Relaxed structures: Li2MgMn3O8

One point defect at a time was put into Li2MgMn3O8: Li vacancy; Mg-on-Mn antisite. The perfect cell has 56 atoms. Its lattice was held, and the atoms relaxed.

A neutral Li vacancy in Li2MgMn3O8 (R-3m), 56-atom cell, spin-polarized, relaxed in PBE:
{"group": "R3m", "cell": {"a": 11.539, "c": 14.679}, "sites": [["Li", "3a", 0, 0, 0.1118], ["Li", "9b", 0.0007, 0.5004, 0.8856], ["Li", "9b", 0.1678, 0.3356, 0.449], ["Mg", "3a", 0, 0, 0.4989], ["Mg", "9b", 0.0041, 0.5021, 0.4999], ["Mn", "9b", 0.083, 0.1661, 0.6654], ["Mn", "9b", 0.1669, 0.0835, 0.333], ["Mn", "18c", 0.0003, 0.2488, 0.0004], ["O", "3a", 0, 0, 0.2633], ["O", "3a", 0, 0, 0.7315], ["O", "9b", 0.0762, 0.1524, 0.4037], ["O", "9b", 0.0913, 0.1825, 0.9334], ["O", "9b", 0.1524, 0.0762, 0.5938], ["O", "9b", 0.1671, 0.3343, 0.0708], ["O", "9b", 0.1678, 0.3357, 0.5968], ["O", "9b", 0.1828, 0.0914, 0.0728], ["O", "18c", 0.0145, 0.2566, 0.7366], ["O", "18c", 0.0903, 0.408, 0.9289]]}

A neutral Mg-on-Mn antisite in Li2MgMn3O8 (R-3m), 56-atom cell, spin-polarized, relaxed in PBE:
{"group": "C2/m", "cell": {"a": 11.838, "b": 11.539, "c": 8.266, "beta": 92.05}, "sites": [["Li", "4i", 0.1311, 0.5, 0.116], ["Li", "4i", 0.1334, 0, 0.1126], ["Li", "8j", 0.1191, 0.2504, 0.3854], ["Mg", "2d", 0, 0.5, 0.5], ["Mg", "4g", 0, 0.2521, 0], ["Mg", "4i", 0.2481, 0, 0.4967], ["Mn", "2c", 0, 0, 0.5], ["Mn", "4e", 0.25, 0.25, 0], ["Mn", "8j", 0.1251, 0.1256, 0.7501], ["Mn", "8j", 0.1252, 0.3764, 0.7482], ["O", "4i", 0.0132, 0, 0.7366], ["O", "4i", 0.0193, 0.5, 0.7534], ["O", "4i", 0.2299, 0, 0.7471], ["O", "4i", 0.2329, 0.5, 0.7522], ["O", "8j", 0.0198, 0.2516, 0.7522], ["O", "8j", 0.115, 0.1139, 0.5199], ["O", "8j", 0.1267, 0.3797, 0.5299], ["O", "8j", 0.1324, 0.1365, 0.98], ["O", "8j", 0.1364, 0.3636, 0.9814], ["O", "8j", 0.2374, 0.2477, 0.7652]]}
